Relaxed structures: NiGe

Shear strain was applied to NiGe between [010] and [001]. The strain is the decrease of the right angle between them, in hundredths of a radian. Only the atoms relaxed in the strained cells.

NiGe (Pnma), +2.25% shear strain between [010] and [001], relaxed in LDA (VASP):
{"group": "P2_1/c", "cell": {"a": 3.43, "b": 5.245, "c": 6.573, "beta": 120.16}, "sites": [["Ge", "4e", 0.3429, 0.6901, 0.0895], ["Ni", "4e", 0.0578, 0.0073, 0.8096]]}

NiGe (Pnma), +4.5% shear strain between [010] and [001], relaxed in LDA (VASP):
{"group": "P2_1/c", "cell": {"a": 3.431, "b": 5.245, "c": 6.507, "beta": 119.21}, "sites": [["Ge", "4e", 0.3465, 0.6908, 0.0893], ["Ni", "4e", 0.0554, 0.0072, 0.8089]]}

NiGe (Pnma), +6.75% shear strain between [010] and [001], relaxed in LDA (VASP):
{"group": "P2_1/c", "cell": {"a": 3.432, "b": 5.245, "c": 6.442, "beta": 118.25}, "sites": [["Ge", "4e", 0.3501, 0.6919, 0.0891], ["Ni", "4e", 0.0523, 0.0071, 0.8079]]}
